Monoclinic Mg2GeO4 from first principles

This crystal was modelled from Cd2SnO4 (C2/m) by replacing Cd by Mg, then replacing Sn by Ge.

How was it computed?
Structure relaxed by r2SCAN in the program VASP. Also run on that structure: the hybrid HSE06 (VASP) and RPA@r2SCAN (VASP). Relaxed separately: PBEsol (VASP).

Computing times, on virtual CPUs of a shared Intel Xeon server
Method | k-points | One run
r2SCAN (VASP) | 8×5×8 | 2.5 min on 1 CPU
PBEsol (VASP) | 8×5×8 | 61 s on 1 CPU
TPSS (VASP) | 8×5×8 | 2.9 min on 1 CPU
mTASK (VASP) | 8×5×8 | 11 min on 1 CPU
CAM-B3LYP (VASP) | 4×3×4 | 7.3 min on 2 CPUs
HSE06 (VASP) | 5×3×5 | 3.6 min on 6 CPUs
RPA@r2SCAN (VASP) | n/a | 37 min on 16 CPUs
One run is the wall time to compute the 7-atom cell from scratch, at fixed geometry with those k-points, plus any analysis of its bands, orbitals and charges, which differs between methods. Semilocal runs correct the energies, forces and stresses of HSE06 (VASP) for a coarse k-mesh, and a single run's time leaves them out. The RPA's time for a cell covers about twenty starts of its program, on the primitive cell and several k-meshes, which count as one run.

The RPA's numerical error is about 5 meV per atom in a crystal with a clear gap and 15 in one without, or at times three times that, so it doesn't resolve smaller differences. Optical values are for the mean permittivity over polarisations, from direct transitions, broadened by 0.1 eV or more, and lack excitons, local fields and phonons. They have a k-mesh of their own (14×8×14), which can leave them a few per cent off. For HSE06 they come from the transitions of r2SCAN, all moved by the difference between the direct gaps, which can jump by a few tenths of an eV where that gap changes its k-point or its bands. The onset of absorption is not the band gap. In tests on known crystals, it was typically 23% too low in PBEsol and 8% too low in r2SCAN, but 9% too high with the hybrid HSE06. In tests on transparent crystals, the index at 589 nm was typically 11% too high in PBEsol and 6% too high in r2SCAN, and 3 or 4% off with the hybrid HSE06. The HSE06 k-mesh is coarse, which can put its gap about 0.05 eV off.

Where are the atoms?
The crystal is monoclinic (C2/m). Its primitive cell in extended XYZ format, in Å:
7
Lattice="0 2.9626 0 -2.2591 0 4.5816 5.1762 -1.4813 -0.1972" pbc="T T T"
O 0.331 0 1.777
O 2.586 1.481 2.607
O 3.834 0 -0.065
O -0.917 1.481 4.449
Mg 2.417 0 1.35
Mg 0.5 1.481 3.034
Ge 0 0 0

Mg has 6 O at 1.95 to 2.36 Å; Ge has 6 O at 1.81 to 2.00 Å.

What does the calculation predict?
Property | r2SCAN | HSE06 | PBEsol | RPA@r2SCAN
Band gap (eV) | 3.76 | 4.87 | 2.93 | n/a
Formation energy (eV/atom) | −2.458 | n/a | −2.312 | −2.477
Volume per atom (Å³) | 9.85 | n/a | 9.94 | n/a
Onset of strong absorption (10 per μm), in eV | 5.37 | 6.13 | 4.58 | n/a
Reflectance at 589 nm (%) | 8.8 | 7.7 | 10.8 | n/a
Refractive index at 589 nm | 1.84 | 1.77 | 1.98 | n/a

In r2SCAN the gap is indirect; the valence edge is mainly O p. CAM-B3LYP typically makes a semiconductor's gap 2.5 eV too wide. The hybrid CAM-B3LYP in the program VASP disagrees on the band gap, giving 8.11 eV.

What is known of its stability?
At 0 K, PBEsol finds no imaginary vibration at the zone centre.